Relaxed structures: GaAl3Sb3As

Biaxial strain was applied to GaAl3Sb3As in the (100) plane. Positive strain is tensile. Indices refer to the conventional cell of the ordered crystal (Pmm2). The atoms and the rest of the lattice relaxed, so that the only stress is the imposed one.

GaAl3Sb3As (Pmm2), relaxed in HSE06 (our DFT code):
{"group": "Pmm2", "cell": {"a": 4.28, "b": 8.562, "c": 6.029}, "sites": [["Al", "1b", 0, 0.5, 0.9931], ["Al", "2h", 0.5, 0.235, 0.4907], ["As", "1c", 0.5, 0, 0.2497], ["Ga", "1a", 0, 0, 0.0229], ["Sb", "1d", 0.5, 0.5, 0.2524], ["Sb", "2g", 0, 0.2422, 0.7502]]}

GaAl3Sb3As (Pmm2), relaxed in BEEF-vdW (VASP):
{"group": "Pmm2", "cell": {"a": 4.347, "b": 8.682, "c": 6.11}, "sites": [["Al", "1b", 0, 0.5, 0.9934], ["Al", "2h", 0.5, 0.2351, 0.4907], ["As", "1c", 0.5, 0, 0.2518], ["Ga", "1a", 0, 0, 0.0228], ["Sb", "1d", 0.5, 0.5, 0.2517], ["Sb", "2g", 0, 0.243, 0.7494]]}

GaAl3Sb3As (Pmm2), relaxed in revTPSS (VASP):
{"group": "Pmm2", "cell": {"a": 4.287, "b": 8.573, "c": 6.027}, "sites": [["Al", "1b", 0, 0.5, 0.9932], ["Al", "2h", 0.5, 0.2338, 0.4904], ["As", "1c", 0.5, 0, 0.2482], ["Ga", "1a", 0, 0, 0.0229], ["Sb", "1d", 0.5, 0.5, 0.2537], ["Sb", "2g", 0, 0.2413, 0.7506]]}

GaAl3Sb3As (Pmm2), relaxed in PBE0-1/3 (our DFT code):
{"group": "Pmm2", "cell": {"a": 4.258, "b": 8.523, "c": 6.022}, "sites": [["Al", "1b", 0, 0.5, 0.993], ["Al", "2h", 0.5, 0.2349, 0.4906], ["As", "1c", 0.5, 0, 0.2492], ["Ga", "1a", 0, 0, 0.023], ["Sb", "1d", 0.5, 0.5, 0.2525], ["Sb", "2g", 0, 0.2419, 0.7505]]}

GaAl3Sb3As (Pmm2), -1.5% biaxial strain in the (100) plane, relaxed in HSE06 (our DFT code):
{"group": "Pmm2", "cell": {"a": 4.32, "b": 8.433, "c": 5.939}, "sites": [["Al", "1b", 0, 0.5, 0.9952], ["Al", "2h", 0.5, 0.2347, 0.4924], ["As", "1c", 0.5, 0, 0.2475], ["Ga", "1a", 0, 0, 0.025], ["Sb", "1d", 0.5, 0.5, 0.251], ["Sb", "2g", 0, 0.2421, 0.7483]]}

GaAl3Sb3As (Pmm2), -1.5% biaxial strain in the (100) plane, relaxed in PBEsol (our DFT code):
{"group": "Pmm2", "cell": {"a": 4.314, "b": 8.419, "c": 5.916}, "sites": [["Al", "1b", 0, 0.5, 0.9953], ["Al", "2h", 0.5, 0.234, 0.4923], ["As", "1c", 0.5, 0, 0.2457], ["Ga", "1a", 0, 0, 0.0256], ["Sb", "1d", 0.5, 0.5, 0.2519], ["Sb", "2g", 0, 0.2414, 0.7485]]}

GaAl3Sb3As (Pmm2), -1.5% biaxial strain in the (100) plane, relaxed in r2SCAN (our DFT code):
{"group": "Pmm2", "cell": {"a": 4.323, "b": 8.439, "c": 5.938}, "sites": [["Al", "1b", 0, 0.5, 0.9953], ["Al", "2h", 0.5, 0.2341, 0.4922], ["As", "1c", 0.5, 0, 0.247], ["Ga", "1a", 0, 0, 0.025], ["Sb", "1d", 0.5, 0.5, 0.2515], ["Sb", "2g", 0, 0.2418, 0.7485]]}

GaAl3Sb3As (Pmm2), -1.5% biaxial strain in the (100) plane, relaxed in revTPSS (VASP):
{"group": "Pmm2", "cell": {"a": 4.33, "b": 8.444, "c": 5.937}, "sites": [["Al", "1b", 0, 0.5, 0.995], ["Al", "2h", 0.5, 0.2336, 0.4922], ["As", "1c", 0.5, 0, 0.2459], ["Ga", "1a", 0, 0, 0.0258], ["Sb", "1d", 0.5, 0.5, 0.2519], ["Sb", "2g", 0, 0.241, 0.7485]]}

GaAl3Sb3As (Pmm2), -1.5% biaxial strain in the (100) plane, relaxed in PBE0-1/3 (our DFT code):
{"group": "Pmm2", "cell": {"a": 4.299, "b": 8.396, "c": 5.931}, "sites": [["Al", "1b", 0, 0.5, 0.995], ["Al", "2h", 0.5, 0.2347, 0.4923], ["As", "1c", 0.5, 0, 0.2471], ["Ga", "1a", 0, 0, 0.0251], ["Sb", "1d", 0.5, 0.5, 0.251], ["Sb", "2g", 0, 0.2418, 0.7485]]}

GaAl3Sb3As (Pmm2), -0.75% biaxial strain in the (100) plane, relaxed in HSE06 (our DFT code):
{"group": "Pmm2", "cell": {"a": 4.299, "b": 8.497, "c": 5.984}, "sites": [["Al", "1b", 0, 0.5, 0.9941], ["Al", "2h", 0.5, 0.2349, 0.4915], ["As", "1c", 0.5, 0, 0.2487], ["Ga", "1a", 0, 0, 0.0239], ["Sb", "1d", 0.5, 0.5, 0.2517], ["Sb", "2g", 0, 0.2421, 0.7493]]}

GaAl3Sb3As (Pmm2), -0.75% biaxial strain in the (100) plane, relaxed in PBEsol (our DFT code):
{"group": "Pmm2", "cell": {"a": 4.292, "b": 8.483, "c": 5.961}, "sites": [["Al", "1b", 0, 0.5, 0.9941], ["Al", "2h", 0.5, 0.2342, 0.4913], ["As", "1c", 0.5, 0, 0.247], ["Ga", "1a", 0, 0, 0.0244], ["Sb", "1d", 0.5, 0.5, 0.2526], ["Sb", "2g", 0, 0.2415, 0.7496]]}

GaAl3Sb3As (Pmm2), -0.75% biaxial strain in the (100) plane, relaxed in r2SCAN (our DFT code):
{"group": "Pmm2", "cell": {"a": 4.302, "b": 8.503, "c": 5.983}, "sites": [["Al", "1b", 0, 0.5, 0.9942], ["Al", "2h", 0.5, 0.2343, 0.4913], ["As", "1c", 0.5, 0, 0.2482], ["Ga", "1a", 0, 0, 0.0239], ["Sb", "1d", 0.5, 0.5, 0.2522], ["Sb", "2g", 0, 0.2418, 0.7495]]}

GaAl3Sb3As (Pmm2), -0.75% biaxial strain in the (100) plane, relaxed in revTPSS (VASP):
{"group": "Pmm2", "cell": {"a": 4.308, "b": 8.508, "c": 5.982}, "sites": [["Al", "1b", 0, 0.5, 0.9941], ["Al", "2h", 0.5, 0.2337, 0.4913], ["As", "1c", 0.5, 0, 0.247], ["Ga", "1a", 0, 0, 0.0242], ["Sb", "1d", 0.5, 0.5, 0.2529], ["Sb", "2g", 0, 0.2412, 0.7496]]}

GaAl3Sb3As (Pmm2), -0.75% biaxial strain in the (100) plane, relaxed in PBE0-1/3 (our DFT code):
{"group": "Pmm2", "cell": {"a": 4.278, "b": 8.46, "c": 5.977}, "sites": [["Al", "1b", 0, 0.5, 0.994], ["Al", "2h", 0.5, 0.2348, 0.4914], ["As", "1c", 0.5, 0, 0.2482], ["Ga", "1a", 0, 0, 0.024], ["Sb", "1d", 0.5, 0.5, 0.2518], ["Sb", "2g", 0, 0.2418, 0.7496]]}

GaAl3Sb3As (Pmm2), +0.75% biaxial strain in the (100) plane, relaxed in HSE06 (our DFT code):
{"group": "Pmm2", "cell": {"a": 4.262, "b": 8.626, "c": 6.074}, "sites": [["Al", "1b", 0, 0.5, 0.9923], ["Al", "2h", 0.5, 0.2351, 0.4899], ["As", "1c", 0.5, 0, 0.2507], ["Ga", "1a", 0, 0, 0.022], ["Sb", "1d", 0.5, 0.5, 0.253], ["Sb", "2g", 0, 0.2422, 0.7511]]}

GaAl3Sb3As (Pmm2), +0.75% biaxial strain in the (100) plane, relaxed in PBEsol (our DFT code):
{"group": "Pmm2", "cell": {"a": 4.251, "b": 8.611, "c": 6.051}, "sites": [["Al", "1b", 0, 0.5, 0.9921], ["Al", "2h", 0.5, 0.2345, 0.4896], ["As", "1c", 0.5, 0, 0.2493], ["Ga", "1a", 0, 0, 0.0224], ["Sb", "1d", 0.5, 0.5, 0.254], ["Sb", "2g", 0, 0.2416, 0.7515]]}

GaAl3Sb3As (Pmm2), +0.75% biaxial strain in the (100) plane, relaxed in r2SCAN (our DFT code):
{"group": "Pmm2", "cell": {"a": 4.265, "b": 8.632, "c": 6.074}, "sites": [["Al", "1b", 0, 0.5, 0.9924], ["Al", "2h", 0.5, 0.2345, 0.4897], ["As", "1c", 0.5, 0, 0.2502], ["Ga", "1a", 0, 0, 0.0221], ["Sb", "1d", 0.5, 0.5, 0.2534], ["Sb", "2g", 0, 0.2419, 0.7513]]}

GaAl3Sb3As (Pmm2), +0.75% biaxial strain in the (100) plane, relaxed in revTPSS (VASP):
{"group": "Pmm2", "cell": {"a": 4.267, "b": 8.637, "c": 6.072}, "sites": [["Al", "1b", 0, 0.5, 0.9922], ["Al", "2h", 0.5, 0.234, 0.4896], ["As", "1c", 0.5, 0, 0.2493], ["Ga", "1a", 0, 0, 0.0221], ["Sb", "1d", 0.5, 0.5, 0.2542], ["Sb", "2g", 0, 0.2414, 0.7515]]}

GaAl3Sb3As (Pmm2), +0.75% biaxial strain in the (100) plane, relaxed in PBE0-1/3 (our DFT code):
{"group": "Pmm2", "cell": {"a": 4.24, "b": 8.587, "c": 6.067}, "sites": [["Al", "1b", 0, 0.5, 0.9922], ["Al", "2h", 0.5, 0.2351, 0.4899], ["As", "1c", 0.5, 0, 0.2501], ["Ga", "1a", 0, 0, 0.0221], ["Sb", "1d", 0.5, 0.5, 0.2531], ["Sb", "2g", 0, 0.2419, 0.7514]]}

GaAl3Sb3As (Pmm2), +1.5% biaxial strain in the (100) plane, relaxed in HSE06 (our DFT code):
{"group": "Pmm2", "cell": {"a": 4.245, "b": 8.69, "c": 6.119}, "sites": [["Al", "1b", 0, 0.5, 0.9915], ["Al", "2h", 0.5, 0.2352, 0.4893], ["As", "1c", 0.5, 0, 0.2516], ["Ga", "1a", 0, 0, 0.0212], ["Sb", "1d", 0.5, 0.5, 0.2534], ["Sb", "2g", 0, 0.2423, 0.7518]]}

GaAl3Sb3As (Pmm2), +1.5% biaxial strain in the (100) plane, relaxed in PBEsol (our DFT code):
{"group": "Pmm2", "cell": {"a": 4.233, "b": 8.675, "c": 6.096}, "sites": [["Al", "1b", 0, 0.5, 0.9912], ["Al", "2h", 0.5, 0.2346, 0.4889], ["As", "1c", 0.5, 0, 0.2502], ["Ga", "1a", 0, 0, 0.0215], ["Sb", "1d", 0.5, 0.5, 0.2545], ["Sb", "2g", 0, 0.2416, 0.7524]]}

GaAl3Sb3As (Pmm2), +1.5% biaxial strain in the (100) plane, relaxed in r2SCAN (our DFT code):
{"group": "Pmm2", "cell": {"a": 4.248, "b": 8.696, "c": 6.119}, "sites": [["Al", "1b", 0, 0.5, 0.9916], ["Al", "2h", 0.5, 0.2346, 0.4891], ["As", "1c", 0.5, 0, 0.2511], ["Ga", "1a", 0, 0, 0.0213], ["Sb", "1d", 0.5, 0.5, 0.2539], ["Sb", "2g", 0, 0.242, 0.752]]}

GaAl3Sb3As (Pmm2), +1.5% biaxial strain in the (100) plane, relaxed in BEEF-vdW (VASP):
{"group": "Pmm2", "cell": {"a": 4.312, "b": 8.813, "c": 6.201}, "sites": [["Al", "1b", 0, 0.5, 0.9915], ["Al", "2h", 0.5, 0.2354, 0.4894], ["As", "1c", 0.5, 0, 0.2539], ["Ga", "1a", 0, 0, 0.0214], ["Sb", "1d", 0.5, 0.5, 0.2526], ["Sb", "2g", 0, 0.2432, 0.7509]]}

GaAl3Sb3As (Pmm2), +1.5% biaxial strain in the (100) plane, relaxed in revTPSS (VASP):
{"group": "Pmm2", "cell": {"a": 4.249, "b": 8.701, "c": 6.117}, "sites": [["Al", "1b", 0, 0.5, 0.9912], ["Al", "2h", 0.5, 0.2342, 0.4889], ["As", "1c", 0.5, 0, 0.2504], ["Ga", "1a", 0, 0, 0.0213], ["Sb", "1d", 0.5, 0.5, 0.2546], ["Sb", "2g", 0, 0.2414, 0.7523]]}

GaAl3Sb3As (Pmm2), +1.5% biaxial strain in the (100) plane, relaxed in PBE0-1/3 (our DFT code):
{"group": "Pmm2", "cell": {"a": 4.223, "b": 8.651, "c": 6.112}, "sites": [["Al", "1b", 0, 0.5, 0.9914], ["Al", "2h", 0.5, 0.2352, 0.4893], ["As", "1c", 0.5, 0, 0.251], ["Ga", "1a", 0, 0, 0.0213], ["Sb", "1d", 0.5, 0.5, 0.2536], ["Sb", "2g", 0, 0.242, 0.7521]]}

GaAl3Sb3As (Pmm2), +1.5% biaxial strain in the (100) plane, other dimensions held, relaxed in HSE06 (our DFT code):
{"group": "Pmm2", "cell": {"a": 4.28, "b": 8.69, "c": 6.119}, "sites": [["Al", "1b", 0, 0.5, 0.9922], ["Al", "2h", 0.5, 0.2352, 0.4899], ["As", "1c", 0.5, 0, 0.2512], ["Ga", "1a", 0, 0, 0.0215], ["Sb", "1d", 0.5, 0.5, 0.2528], ["Sb", "2g", 0, 0.2424, 0.7512]]}

GaAl3Sb3As (Pmm2), +1.5% biaxial strain in the (100) plane, other dimensions held, relaxed in PBEsol (our DFT code):
{"group": "Pmm2", "cell": {"a": 4.271, "b": 8.675, "c": 6.096}, "sites": [["Al", "1b", 0, 0.5, 0.992], ["Al", "2h", 0.5, 0.2346, 0.4896], ["As", "1c", 0.5, 0, 0.2499], ["Ga", "1a", 0, 0, 0.0219], ["Sb", "1d", 0.5, 0.5, 0.2537], ["Sb", "2g", 0, 0.2417, 0.7516]]}

GaAl3Sb3As (Pmm2), +1.5% biaxial strain in the (100) plane, other dimensions held, relaxed in r2SCAN (our DFT code):
{"group": "Pmm2", "cell": {"a": 4.283, "b": 8.696, "c": 6.119}, "sites": [["Al", "1b", 0, 0.5, 0.9923], ["Al", "2h", 0.5, 0.2346, 0.4897], ["As", "1c", 0.5, 0, 0.2508], ["Ga", "1a", 0, 0, 0.0215], ["Sb", "1d", 0.5, 0.5, 0.2532], ["Sb", "2g", 0, 0.2421, 0.7514]]}

GaAl3Sb3As (Pmm2), +1.5% biaxial strain in the (100) plane, other dimensions held, relaxed in revTPSS (VASP):
{"group": "Pmm2", "cell": {"a": 4.287, "b": 8.701, "c": 6.117}, "sites": [["Al", "1b", 0, 0.5, 0.9921], ["Al", "2h", 0.5, 0.2342, 0.4896], ["As", "1c", 0.5, 0, 0.25], ["Ga", "1a", 0, 0, 0.0215], ["Sb", "1d", 0.5, 0.5, 0.2539], ["Sb", "2g", 0, 0.2416, 0.7516]]}

GaAl3Sb3As (Pmm2), +1.5% biaxial strain in the (100) plane, other dimensions held, relaxed in PBE0-1/3 (our DFT code):
{"group": "Pmm2", "cell": {"a": 4.258, "b": 8.651, "c": 6.112}, "sites": [["Al", "1b", 0, 0.5, 0.9921], ["Al", "2h", 0.5, 0.2351, 0.4899], ["As", "1c", 0.5, 0, 0.2507], ["Ga", "1a", 0, 0, 0.0215], ["Sb", "1d", 0.5, 0.5, 0.2529], ["Sb", "2g", 0, 0.2421, 0.7515]]}
